Relaxed structures: Te2As2S

In Te2As2S, every As atom was replaced by P or Bi. Each began in the structure of Te2As2S, and the atoms and the lattice relaxed within its symmetry.

Te2As2S (R-3m), relaxed in rVV10 (our DFT code):
{"group": "R-3m", "cell": {"a": 3.995, "c": 29.067}, "sites": [["As", "6c", 0, 0, 0.3885], ["S", "3a", 0, 0, 0], ["Te", "6c", 0, 0, 0.2213]]}

Te2As2S (R-3m), relaxed in r2SCAN+D3(BJ) (our DFT code):
{"group": "R-3m", "cell": {"a": 3.898, "c": 29.014}, "sites": [["As", "6c", 0, 0, 0.3869], ["S", "3a", 0, 0, 0], ["Te", "6c", 0, 0, 0.2238]]}

Te2As2S (R-3m), relaxed in BEEF-vdW (VASP):
{"group": "R-3m", "cell": {"a": 3.967, "c": 29.987}, "sites": [["As", "6c", 0, 0, 0.3866], ["S", "3a", 0, 0, 0], ["Te", "6c", 0, 0, 0.2251]]}

Te2As2S (R-3m), relaxed in r2SCAN+D4 (VASP):
{"group": "R-3m", "cell": {"a": 3.901, "c": 29.203}, "sites": [["As", "6c", 0, 0, 0.3866], ["S", "3a", 0, 0, 0], ["Te", "6c", 0, 0, 0.2244]]}

Te2As2S (R-3m), relaxed in LDA (CP2K):
{"group": "R-3m", "cell": {"a": 3.872, "c": 28.28}, "sites": [["As", "6c", 0, 0, 0.3868], ["S", "3a", 0, 0, 0], ["Te", "6c", 0, 0, 0.2219]]}

Te2P2S (R-3m), relaxed in rVV10 (our DFT code):
{"group": "R-3m", "cell": {"a": 3.848, "c": 28.568}, "sites": [["P", "6c", 0, 0, 0.3868], ["S", "3a", 0, 0, 0], ["Te", "6c", 0, 0, 0.2242]]}

Te2P2S (R-3m), relaxed in BEEF-vdW (VASP):
{"group": "R-3m", "cell": {"a": 3.805, "c": 29.251}, "sites": [["P", "6c", 0, 0, 0.3847], ["S", "3a", 0, 0, 0], ["Te", "6c", 0, 0, 0.2279]]}

Te2P2S (R-3m), relaxed in r2SCAN+D4 (VASP):
{"group": "R-3m", "cell": {"a": 3.759, "c": 28.586}, "sites": [["P", "6c", 0, 0, 0.3847], ["S", "3a", 0, 0, 0], ["Te", "6c", 0, 0, 0.2271]]}

Te2P2S (R-3m), relaxed in LDA (CP2K):
{"group": "R-3m", "cell": {"a": 3.732, "c": 27.67}, "sites": [["P", "6c", 0, 0, 0.3847], ["S", "3a", 0, 0, 0], ["Te", "6c", 0, 0, 0.2248]]}

Te2Bi2S (R-3m), relaxed in rVV10 (our DFT code):
{"group": "R-3m", "cell": {"a": 4.338, "c": 30.182}, "sites": [["Bi", "6c", 0, 0, 0.3915], ["S", "3a", 0, 0, 0], ["Te", "6c", 0, 0, 0.2154]]}

Te2Bi2S (R-3m), relaxed in r2SCAN+D4 (VASP):
{"group": "R-3m", "cell": {"a": 4.259, "c": 30.645}, "sites": [["Bi", "6c", 0, 0, 0.3898], ["S", "3a", 0, 0, 0], ["Te", "6c", 0, 0, 0.2189]]}

Te2Bi2S (R-3m), relaxed in LDA (CP2K):
{"group": "R-3m", "cell": {"a": 4.227, "c": 29.233}, "sites": [["Bi", "6c", 0, 0, 0.3913], ["S", "3a", 0, 0, 0], ["Te", "6c", 0, 0, 0.2147]]}

Te2P2S (R-3m), held on the lattice of Te2As2S, relaxed in HSE06+D3 (VASP):
{"group": "R-3m", "cell": {"a": 3.871, "c": 28.908}, "sites": [["P", "6c", 0, 0, 0.3827], ["S", "3a", 0, 0, 0], ["Te", "6c", 0, 0, 0.2317]]}

Te2P2S (R-3m), held on the lattice of Te2As2S, relaxed in rVV10 (our DFT code):
{"group": "R-3m", "cell": {"a": 3.995, "c": 29.068}, "sites": [["P", "6c", 0, 0, 0.3857], ["S", "3a", 0, 0, 0], ["Te", "6c", 0, 0, 0.2275]]}

Te2P2S (R-3m), held on the lattice of Te2As2S, relaxed in r2SCAN+D3(BJ) (our DFT code):
{"group": "R-3m", "cell": {"a": 3.898, "c": 29.02}, "sites": [["P", "6c", 0, 0, 0.3834], ["S", "3a", 0, 0, 0], ["Te", "6c", 0, 0, 0.2305]]}

Te2P2S (R-3m), held on the lattice of Te2As2S, relaxed in BEEF-vdW (VASP):
{"group": "R-3m", "cell": {"a": 3.967, "c": 29.986}, "sites": [["P", "6c", 0, 0, 0.3827], ["S", "3a", 0, 0, 0], ["Te", "6c", 0, 0, 0.2328]]}

Te2P2S (R-3m), held on the lattice of Te2As2S, relaxed in r2SCAN+D4 (VASP):
{"group": "R-3m", "cell": {"a": 3.901, "c": 29.203}, "sites": [["P", "6c", 0, 0, 0.3831], ["S", "3a", 0, 0, 0], ["Te", "6c", 0, 0, 0.2311]]}

Te2P2S (R-3m), held on the lattice of Te2As2S, relaxed in LDA (CP2K):
{"group": "R-3m", "cell": {"a": 3.872, "c": 28.279}, "sites": [["P", "6c", 0, 0, 0.3832], ["S", "3a", 0, 0, 0], ["Te", "6c", 0, 0, 0.2288]]}
